Crystal record: Pb4S7O (P1)

Pb4S7O was modelled from PbO2 (Pbcn) by replacing 87.5% of the O by S in an ordered pattern.

Our DFT code relaxed the cell in r2SCAN, with our DFT code's soft PAW datasets, plane waves to 500 eV, Gaussian smearing of 0.1 eV. That geometry also served for GAM (VASP). A copy was also relaxed with PBEsol (our DFT code).

Computing times, on virtual CPUs of a shared AMD EPYC server
Method | k-points | One run
r2SCAN (our DFT code) | 7×6×6 | 3.5 min on 2 CPUs
r2SCAN (VASP) | 7×6×6 | not given
PBEsol (our DFT code) | 7×6×6 | 4.3 min on 1 CPU
GAM (VASP) | 7×6×6 | not given
One run is the wall time to compute the 12-atom cell from scratch, at fixed geometry with those k-points, plus any analysis of its bands, orbitals and charges, which differs between methods.

An atom moved by 1.1 Å as the cell relaxed, so its bonds may not be those that it was built with. The cell's proportions changed by 36% as it relaxed. The formation energy's elemental references include the S8 molecule. GAM is a nonseparable gradient functional of the Minnesota family, made for molecules, including those with transition metals. The density of states is a broadened average over interpolated bands, and can be 20% or more from the value at the Fermi level itself.

data_Pb4S7O
_symmetry_space_group_name_H-M 'P1'
_symmetry_Int_Tables_number 1
_cell_length_a 5.367
_cell_length_b 7.434
_cell_length_c 7.718
_cell_angle_alpha 96.15
_cell_angle_beta 91.25
_cell_angle_gamma 90.43
loop_
_atom_site_label
_atom_site_fract_x
_atom_site_fract_y
_atom_site_fract_z
S1 0.3156 0.9059 0.0029
S2 0.6349 0.0486 0.0653
S3 0.1079 0.6187 0.5223
S4 0.8566 0.4089 0.508
S5 0.8455 0.5565 0.0508
O1 0.3555 0.371 0.8661
S6 0.6083 0.938 0.5398
S7 0.3224 0.0959 0.4755
Pb1 0.9579 0.8573 0.2764
Pb2 0.0352 0.1981 0.7777
Pb3 0.5316 0.6038 0.7576
Pb4 0.4287 0.3973 0.1576

Property | Method and value
Formation energy (eV/atom) | r2SCAN gives −0.446, PBEsol gives −0.354
Volume per atom (Å³) | r2SCAN gives 25.51, PBEsol gives 24.15
Density of states within 0.4 eV of E_F (states/eV per atom) | r2SCAN gives 0.35, PBEsol gives 0.36, GAM gives 0.39

It has no band gap in r2SCAN, and the states at the Fermi level are mainly S p. Local-orbital LDA in the program SIESTA has no result, as its relaxation didn't settle in 14 steps.